Relaxed structures: In2AlAsSb2

One point defect at a time was put into In2AlAsSb2: Al vacancy (next to 2 As and 2 Sb); In-on-Al antisite (next to 2 As and 2 Sb); In vacancy (site 2 of 4). The perfect cell has 24 atoms. Its lattice was held, and the atoms relaxed.

In2AlAsSb2 (Pm), relaxed in r2SCAN:
{"group": "Pm", "cell": {"a": 7.664, "b": 4.427, "c": 10.833, "beta": 90.34}, "sites": [["Al", "1a", 0.9915, 0, 0.0105], ["Al", "1b", 0.1482, 0.5, 0.3134], ["As", "1a", 0.01, 0, 0.2399], ["As", "1b", 0.8525, 0.5, 0.9395], ["In", "1a", 0.3256, 0, 0.6537], ["In", "1a", 0.6853, 0, 0.3339], ["In", "1b", 0.5115, 0.5, 0.9949], ["In", "1b", 0.8424, 0.5, 0.6942], ["Sb", "1a", 0.3154, 0, 0.9131], ["Sb", "1a", 0.6757, 0, 0.5942], ["Sb", "1b", 0.1528, 0.5, 0.5592], ["Sb", "1b", 0.4891, 0.5, 0.2535]]}

In2AlAsSb2 (Pm), relaxed in PBEsol:
{"group": "Pm", "cell": {"a": 7.636, "b": 4.408, "c": 10.801, "beta": 90.37}, "sites": [["Al", "1a", 0.9915, 0, 0.0102], ["Al", "1b", 0.1476, 0.5, 0.3131], ["As", "1a", 0.01, 0, 0.24], ["As", "1b", 0.852, 0.5, 0.9397], ["In", "1a", 0.3261, 0, 0.6535], ["In", "1a", 0.686, 0, 0.3337], ["In", "1b", 0.5114, 0.5, 0.9953], ["In", "1b", 0.8425, 0.5, 0.695], ["Sb", "1a", 0.3156, 0, 0.9127], ["Sb", "1a", 0.6762, 0, 0.5937], ["Sb", "1b", 0.1519, 0.5, 0.5593], ["Sb", "1b", 0.4892, 0.5, 0.2537]]}

In2AlAsSb2 (Pm), relaxed in PBE0-1/3:
{"group": "Pm", "cell": {"a": 7.64, "b": 4.394, "c": 10.79, "beta": 90.2}, "sites": [["Al", "1a", 0.1489, 0, 0.3143], ["Al", "1b", 0.9917, 0.5, 0.0102], ["As", "1a", 0.8513, 0, 0.9381], ["As", "1b", 0.0092, 0.5, 0.2404], ["In", "1a", 0.5115, 0, 0.9952], ["In", "1a", 0.8421, 0, 0.6931], ["In", "1b", 0.3263, 0.5, 0.6545], ["In", "1b", 0.6849, 0.5, 0.3337], ["Sb", "1a", 0.1534, 0, 0.5604], ["Sb", "1a", 0.4895, 0, 0.2532], ["Sb", "1b", 0.316, 0.5, 0.9135], ["Sb", "1b", 0.6752, 0.5, 0.5934]]}

In2AlAsSb2 (Pm), relaxed in HSE06:
{"group": "Pm", "cell": {"a": 7.67, "b": 4.415, "c": 10.833, "beta": 90.23}, "sites": [["Al", "1a", 0.9919, 0, 0.0103], ["Al", "1b", 0.1488, 0.5, 0.3141], ["As", "1a", 0.0096, 0, 0.2403], ["As", "1b", 0.8517, 0.5, 0.9385], ["In", "1a", 0.3261, 0, 0.6542], ["In", "1a", 0.6849, 0, 0.3337], ["In", "1b", 0.5114, 0.5, 0.9952], ["In", "1b", 0.8421, 0.5, 0.6933], ["Sb", "1a", 0.3158, 0, 0.9134], ["Sb", "1a", 0.6753, 0, 0.5936], ["Sb", "1b", 0.1532, 0.5, 0.56], ["Sb", "1b", 0.4892, 0.5, 0.2533]]}

A neutral Al vacancy (next to 2 As and 2 Sb) in In2AlAsSb2 (Pm), 24-atom cell, relaxed in r2SCAN:
23
Lattice="0 -8.8536 0 7.6638 -4.4268 0.0227 0.0321 4.4268 10.8333" pbc="T T T"
In 3.829 -6.64 0.032
In 3.707 -2.213 0.051
Al 0.098 -8.811 0.205
Al 0.098 -4.469 0.205
As 7.559 -8.874 2.682
As 7.559 -4.406 2.682
Sb 4.261 -6.64 2.934
Sb 3.928 -2.213 2.854
Al 6.634 -11.067 3.366
In 2.382 -8.728 3.537
In 2.382 -4.553 3.537
Sb 6.415 -6.64 5.611
Sb 6.427 -2.213 6.089
Sb 2.45 -4.441 6.39
Sb 2.45 0.014 6.39
In 5.183 -8.744 7.09
In 5.183 -4.536 7.09
In 1.106 -2.213 7.467
In 1.155 2.213 7.565
Sb 5.306 -4.474 9.931
Sb 5.306 0.047 9.931
As 1.223 -2.213 10.163
As 1.137 2.213 10.227

A neutral Al vacancy (next to 2 As and 2 Sb) in In2AlAsSb2 (Pm), 24-atom cell, relaxed in PBEsol:
23
Lattice="0 -8.8154 0 7.636 -4.4077 0.0247 0.0348 4.4077 10.8007" pbc="T T T"
In 3.8 -6.612 0.028
In 3.689 -2.204 0.073
Al 0.088 -4.444 0.224
Al 0.088 0.037 0.224
As 7.501 -8.784 2.715
As 7.501 -4.44 2.715
Sb 4.295 -6.612 2.915
Sb 3.916 -2.204 2.875
Al 6.625 -11.019 3.353
In 2.372 -8.662 3.51
In 2.372 -4.561 3.51
Sb 6.434 -6.612 5.506
Sb 6.4 -2.204 6.074
Sb 2.451 -4.417 6.361
Sb 2.451 0.01 6.361
In 5.189 -8.669 7.061
In 5.189 -4.554 7.061
In 1.071 -2.204 7.448
In 1.156 2.204 7.543
Sb 5.284 -4.458 9.901
Sb 5.284 0.051 9.901
As 1.207 -2.204 10.144
As 1.132 2.204 10.201

A neutral In-on-Al antisite (next to 2 As and 2 Sb) in In2AlAsSb2 (Pm), 24-atom cell, relaxed in r2SCAN:
24
Lattice="0 -8.8536 0 7.6638 -4.4268 0.0227 0.0321 4.4268 10.8333" pbc="T T T"
Al 0.079 -8.838 0.085
Al 0.079 -4.442 0.085
As 7.65 -8.946 2.574
As 7.65 -4.335 2.574
Sb 3.824 -6.64 2.729
Sb 3.927 -2.213 2.759
Al 6.55 -11.067 3.4
In 6.535 -6.64 3.418
In 2.424 -4.418 3.632
In 2.424 -0.009 3.632
Sb 6.514 -2.213 6.067
Sb 6.486 -6.64 6.207
Sb 2.503 -4.429 6.443
Sb 2.503 0.003 6.443
In 5.176 -8.885 7.127
In 5.176 -4.395 7.127
In 1.25 -2.213 7.518
In 1.227 2.213 7.523
Sb 5.272 -4.419 9.93
Sb 5.272 -0.008 9.93
As 1.167 -2.213 10.148
As 1.162 2.213 10.179
In 3.76 -2.213 10.782
In 3.775 2.213 10.791

A neutral In-on-Al antisite (next to 2 As and 2 Sb) in In2AlAsSb2 (Pm), 24-atom cell, relaxed in PBEsol:
24
Lattice="0 -8.8154 0 7.636 -4.4077 0.0247 0.0348 4.4077 10.8007" pbc="T T T"
Al 0.08 -8.802 0.08
Al 0.08 -4.421 0.08
As 7.624 -8.903 2.57
As 7.624 -4.321 2.57
Sb 3.814 -6.612 2.723
Sb 3.913 -2.204 2.754
Al 6.529 -11.019 3.39
In 6.515 -6.612 3.407
In 2.413 -4.399 3.62
In 2.413 -0.008 3.62
Sb 6.501 -2.204 6.053
Sb 6.464 -6.612 6.189
Sb 2.491 -4.409 6.419
Sb 2.491 0.001 6.419
In 5.154 -8.849 7.107
In 5.154 -4.374 7.107
In 1.241 -2.204 7.502
In 1.227 2.204 7.509
Sb 5.255 -4.398 9.898
Sb 5.255 -0.009 9.898
As 1.167 -2.204 10.121
As 1.167 2.204 10.151
In 3.748 -2.204 10.753
In 3.768 2.204 10.763

A neutral In-on-Al antisite (next to 2 As and 2 Sb) in In2AlAsSb2 (Pm), 24-atom cell, relaxed in PBE0-1/3:
24
Lattice="0 -8.7877 0 7.6405 -4.3938 0.013 0.0184 4.3938 10.7896" pbc="T T T"
Al 0.077 -8.772 0.083
Al 0.077 -4.409 0.083
As 7.626 -8.874 2.563
As 7.626 -4.308 2.563
Sb 3.811 -6.591 2.71
Sb 3.908 -2.197 2.741
Al 6.518 -10.985 3.391
In 6.504 -6.591 3.401
In 2.415 -4.387 3.612
In 2.415 -0.007 3.612
Sb 6.479 -2.197 6.051
Sb 6.458 -6.591 6.177
Sb 2.491 -4.397 6.405
Sb 2.491 0.003 6.405
In 5.147 -8.814 7.101
In 5.147 -4.367 7.101
In 1.239 -2.197 7.474
In 1.215 2.197 7.479
Sb 5.239 -4.387 9.887
Sb 5.239 -0.007 9.887
As 1.161 -2.197 10.092
As 1.155 2.197 10.122
In 3.736 -2.197 10.736
In 3.749 2.197 10.746

A neutral In-on-Al antisite (next to 2 As and 2 Sb) in In2AlAsSb2 (Pm), 24-atom cell, relaxed in HSE06:
24
Lattice="0 -8.8308 0 7.67 -4.4154 0.0152 0.0215 4.4154 10.8333" pbc="T T T"
Al 0.077 -8.815 0.084
Al 0.077 -4.431 0.084
As 7.655 -8.919 2.573
As 7.655 -4.327 2.573
Sb 3.826 -6.623 2.723
Sb 3.927 -2.208 2.754
Al 6.546 -11.039 3.403
In 6.531 -6.623 3.417
In 2.426 -4.408 3.627
In 2.426 -0.008 3.627
Sb 6.508 -2.208 6.072
Sb 6.484 -6.623 6.204
Sb 2.502 -4.418 6.434
Sb 2.502 0.003 6.434
In 5.17 -8.859 7.129
In 5.17 -4.387 7.129
In 1.245 -2.208 7.507
In 1.222 2.208 7.512
Sb 5.264 -4.408 9.928
Sb 5.264 -0.007 9.928
As 1.165 -2.208 10.137
As 1.159 2.208 10.167
In 3.754 -2.208 10.78
In 3.768 2.208 10.791

A neutral In vacancy (site 2 of 4) in In2AlAsSb2 (Pm), 24-atom cell, relaxed in r2SCAN:
23
Lattice="0 -8.8536 0 7.6638 -4.4268 0.0227 0.0321 4.4268 10.8333" pbc="T T T"
Al 0.029 -4.438 0.11
Al 0.029 0.011 0.11
Sb 4.027 -6.64 2.194
As 7.645 -8.858 2.642
As 7.645 -4.423 2.642
Sb 3.963 -2.213 2.76
Al 6.576 -11.067 3.421
Al 6.504 -6.64 3.377
In 2.532 -8.737 3.499
In 2.532 -4.543 3.499
Sb 6.387 -6.64 6.115
Sb 6.522 -2.213 6.122
Sb 2.527 -4.43 6.374
Sb 2.527 0.004 6.374
In 5.171 -4.37 7.298
In 5.171 -0.056 7.298
In 1.188 -2.213 7.518
In 1.269 2.213 7.558
Sb 5.144 -4.15 10.131
Sb 5.144 -0.277 10.131
As 1.05 -2.213 10.151
As 1.184 2.213 10.21
In 3.841 -6.64 10.774

A neutral In vacancy (site 2 of 4) in In2AlAsSb2 (Pm), 24-atom cell, relaxed in PBEsol:
23
Lattice="0 -8.8154 0 7.636 -4.4077 0.0247 0.0348 4.4077 10.8007" pbc="T T T"
Al 0.023 -8.785 0.093
Al 0.023 -4.438 0.093
Sb 4.032 -6.612 2.063
As 7.622 -8.82 2.635
As 7.622 -4.403 2.635
Sb 3.95 -2.204 2.752
Al 6.558 -11.019 3.414
Al 6.471 -6.612 3.363
In 2.536 -8.672 3.466
In 2.536 -4.552 3.466
Sb 6.341 -6.612 6.118
Sb 6.496 -2.204 6.121
Sb 2.508 -4.411 6.338
Sb 2.508 0.004 6.338
In 5.135 -4.343 7.31
In 5.135 -0.065 7.31
In 1.175 -2.204 7.507
In 1.271 2.204 7.553
Sb 5.095 -4.08 10.146
As 1.156 -2.204 10.149
Sb 5.095 -0.327 10.146
As 1.185 2.204 10.196
In 3.845 -6.612 10.733

A neutral In vacancy (site 2 of 4) in In2AlAsSb2 (Pm), 24-atom cell, relaxed in HSE06:
23
Lattice="0 -8.8308 0 7.67 -4.4154 0.0152 0.0215 4.4154 10.8333" pbc="T T T"
Al 0.049 -4.365 0.155
Al 0.049 -0.05 0.155
Sb 3.996 -6.623 2.216
As 7.661 -8.824 2.665
As 7.661 -4.423 2.665
Sb 3.978 -2.208 2.784
Al 6.587 -11.039 3.418
Al 6.468 -6.623 3.369
In 2.546 -8.717 3.527
In 2.546 -4.529 3.527
Sb 6.354 -6.623 6.089
Sb 6.538 -2.208 6.11
Sb 2.533 -4.416 6.397
Sb 2.533 0 6.397
In 5.186 -4.349 7.262
In 5.186 -0.066 7.262
In 1.154 -2.208 7.44
In 1.276 2.208 7.532
Sb 5.199 -4.123 10.097
As 0.749 -2.208 10.059
Sb 5.199 -0.293 10.097
As 1.232 2.208 10.192
In 3.874 -6.623 10.81
